Computed properties of RuCu2Al (P-3m1)

This crystal was built from AgCu2Al (P-3m1; itself made from Cu by substitution) by replacing Ag by Ru.

How was it computed?
Structure relaxed by PBEsol in a DFT program. Relaxed separately: the machine-learned potential PET-MAD-S 1.6.

Computing times, on virtual CPUs of a shared Intel Xeon (Granite Rapids) server
Method | k-points | One run
PBEsol | 15×15×5 | 22 s on 1 CPU
r2SCAN | 15×15×5 | 50 s on 1 CPU
PET-MAD-S 1.6 | n/a | under 1 s on 1 CPU
One run is the wall time to compute the 4-atom cell from scratch, at fixed geometry with those k-points, plus any analysis of its bands, orbitals and charges, which differs between methods.

The plasma energy is the unscreened one, from the bands' slopes on the Fermi surface, which was sampled on a fine grid of its own, and not on the k-mesh. It is not the plasmon's energy, which is shifted by transitions between bands. Among metals that have been measured, Drude fits to optical data mostly come within 10% of such values for simple and noble metals. They are up to about 40% lower for transition metals and their compounds, and lower still for strongly correlated ones. The mean over directions is a root mean square. The resistivity is only the part that phonons cause in a perfect, ordered crystal, by the Boltzmann equation with harmonic phonons and no thermal expansion. In tests, half of 39 compounds measured 1.2 to 2 times PBEsol's, in part from their defects. A third measured more, carbides often several times as much, and a few somewhat less. The mean over directions is the inverse of the mean conductivity, and is near a polycrystal's value.

Where are the atoms?
Trigonal, P-3m1 (No. 164), with a = 2.652 Å, c = 8.368 Å
Al 1a (0, 0, 0)
Cu 2d (1/3, 2/3, 0.245)
Ru 1b (0, 0, 1/2)

What does the calculation predict?
Formation energy (eV/atom): PBEsol gives 0.098, PET-MAD-S 1.6 gives 0.100
Volume per atom (Å³): PBEsol gives 12.74, PET-MAD-S 1.6 gives 12.89
Resistivity from phonons at 300 K (mean over directions), in μΩ cm: PBEsol gives 20.71
Drude plasma energy (mean over directions), in eV: PBEsol gives 5.73

It has no band gap in PBEsol, and the states at the Fermi level are mainly Ru d.

What is known of its stability?
At 0 K, PBEsol finds no imaginary vibration in a supercell of 128 atoms. In PBEsol it is unstable against its elements.